Relaxed structures: Fe2Pt2PdNi3

One point defect at a time was put into Fe2Pt2PdNi3: Fe vacancy (next to 4 Ni, 4 Pd and 4 Pt); Ni vacancy (next to 4 Fe, 4 Ni and 4 Pt). The perfect cell has 32 atoms. Its lattice was held, and the atoms relaxed.

Fe2Pt2PdNi3 (P4mm), spin-polarized, relaxed in PBEsol:
{"group": "P4mm", "cell": {"a": 3.747, "c": 7.133}, "sites": [["Fe", "1a", 0, 0, 0.5196], ["Fe", "1a", 0, 0, 0.9822], ["Ni", "1b", 0.5, 0.5, 0.5155], ["Ni", "2c", 0, 0.5, 0.7396], ["Pd", "1b", 0.5, 0.5, 0.9814], ["Pt", "2c", 0, 0.5, 0.2611]]}

A neutral Fe vacancy (next to 4 Ni, 4 Pd and 4 Pt) in Fe2Pt2PdNi3 (P4mm), 32-atom cell, spin-polarized, relaxed in PBEsol:
{"group": "I4mm", "cell": {"a": 7.494, "c": 14.266}, "sites": [["Fe", "2a", 0, 0, 0.0092], ["Fe", "2a", 0, 0, 0.2408], ["Fe", "2a", 0, 0, 0.7391], ["Fe", "4b", 0, 0.5, 0.0076], ["Fe", "4b", 0, 0.5, 0.2413], ["Ni", "8c", 0.2493, 0.2493, 0.7421], ["Ni", "8d", 0, 0.2496, 0.1297], ["Ni", "8d", 0, 0.2541, 0.631], ["Pd", "8c", 0.247, 0.247, 0.5093], ["Pt", "8d", 0, 0.2495, 0.3685], ["Pt", "8d", 0, 0.2496, 0.8704]]}

A neutral Ni vacancy (next to 4 Fe, 4 Ni and 4 Pt) in Fe2Pt2PdNi3 (P4mm), 32-atom cell, spin-polarized, relaxed in PBEsol:
{"group": "I4mm", "cell": {"a": 7.494, "c": 14.266}, "sites": [["Fe", "8c", 0.2488, 0.2488, 0.9906], ["Fe", "8c", 0.2497, 0.2497, 0.2592], ["Ni", "2a", 0, 0, 0.9927], ["Ni", "4b", 0, 0.5, 0.4922], ["Ni", "8d", 0, 0.2476, 0.3825], ["Ni", "8d", 0, 0.2495, 0.8795], ["Pd", "2a", 0, 0, 0.2607], ["Pd", "2a", 0, 0, 0.7567], ["Pd", "4b", 0, 0.5, 0.2595], ["Pt", "8d", 0, 0.2478, 0.6164], ["Pt", "8d", 0, 0.2506, 0.1203]]}
